Computed properties of YBi2O4F (P4/mmm)

YBi2O4F was modelled from YBi2O4Cl (P4/mmm) by replacing Cl by F.

How was it computed?
Structure relaxed by PBEsol in the program Quantum ESPRESSO. Also run on that structure: the hybrid HSE06@PBE (GPAW) and all-electron PBE (FLEUR). Relaxed separately: the machine-learned potential PET-OMat-S.

Computing times, on virtual CPUs of a shared server
Method | k-points | One run
PBEsol (Quantum ESPRESSO) | 7×7×3 | 4.4 min on 1 CPU
PBE (FLEUR) | 7×7×3 | not given
HSE06@PBE (GPAW) | 4×4×2 | not given
PET-OMat-S | n/a | under 1 s on 1 CPU
One run is the wall time to compute the 8-atom cell from scratch, at fixed geometry with those k-points, plus any analysis of its bands, orbitals and charges, which differs between methods.

A machine-learned potential finds that this structure, once disturbed, distorts and gains at least 29 meV per atom. Spin-orbit coupling is left out of the properties listed below, though the crystal holds Bi.

Where are the atoms?
The crystal is tetragonal (P4/mmm). Its primitive cell in POSCAR format:
YBi2O4F
1.0
3.7963 0 0
0 3.7963 0
0 0 8.4643
O F Y Bi
4 1 1 2
Direct
0 0.5 0.1624
0.5 0 0.8376
0.5 0 0.1624
0 0.5 0.8376
0 0 0.5
0 0 0
0.5 0.5 0.2972
0.5 0.5 0.7028

Y has 8 O at 2.34 Å; Bi has 4 F at 3.19 and 4 O at 2.21 Å.

What is known of its stability?
At 0 K, PBEsol finds it unstable against strain.

What does the calculation predict?
Property | Method and value
Band gap (eV) | PBEsol gives 1.12, HSE06@PBE gives 2.31, PBE gives 1.26
Formation energy (eV/atom) | PBEsol gives −2.211
Volume per atom (Å³) | PBEsol gives 15.25, PET-OMat-S gives 15.90
Harmonic-mean electron mass (m_e) | PBEsol gives 0.246, PBE gives 0.258
Highest TO phonon at Γ (cm⁻¹) | PBEsol gives 548, PET-OMat-S gives 541

In PBEsol the gap is indirect; the valence edge is mainly O p; the conduction edge is mainly Bi p.